Relaxed structures: ZrPtSe4

Biaxial strain was applied to ZrPtSe4 in the (0001) plane. Positive strain is tensile. The atoms and the rest of the lattice relaxed, so that the only stress is the imposed one.

ZrPtSe4 (P-3m1), -0.8% biaxial strain in the (0001) plane, relaxed in PBE+D3(BJ) (VASP):
{"group": "P-3m1", "cell": {"a": 3.699, "c": 11.144}, "sites": [["Pt", "1b", 0, 0, 0.5], ["Se", "2d", "1/3", "2/3", 0.1458], ["Se", "2d", "1/3", "2/3", 0.6181], ["Zr", "1a", 0, 0, 0]]}

ZrPtSe4 (P-3m1), +0.8% biaxial strain in the (0001) plane, relaxed in PBE+D3(BJ) (VASP):
{"group": "P-3m1", "cell": {"a": 3.759, "c": 11.018}, "sites": [["Pt", "1b", 0, 0, 0.5], ["Se", "2d", "1/3", "2/3", 0.145], ["Se", "2d", "1/3", "2/3", 0.6164], ["Zr", "1a", 0, 0, 0]]}

ZrPtSe4 (P-3m1), +1.6% biaxial strain in the (0001) plane, relaxed in PBE+D3(BJ) (VASP):
{"group": "P-3m1", "cell": {"a": 3.789, "c": 10.954}, "sites": [["Pt", "1b", 0, 0, 0.5], ["Se", "2d", "1/3", "2/3", 0.1446], ["Se", "2d", "1/3", "2/3", 0.6156], ["Zr", "1a", 0, 0, 0]]}

ZrPtSe4 (P-3m1), +1.6% biaxial strain in the (0001) plane, other dimensions held, relaxed in PBE+D3(BJ) (VASP):
{"group": "P-3m1", "cell": {"a": 3.789, "c": 11.082}, "sites": [["Pt", "1b", 0, 0, 0.5], ["Se", "2d", "1/3", "2/3", 0.1431], ["Se", "2d", "1/3", "2/3", 0.6146], ["Zr", "1a", 0, 0, 0]]}
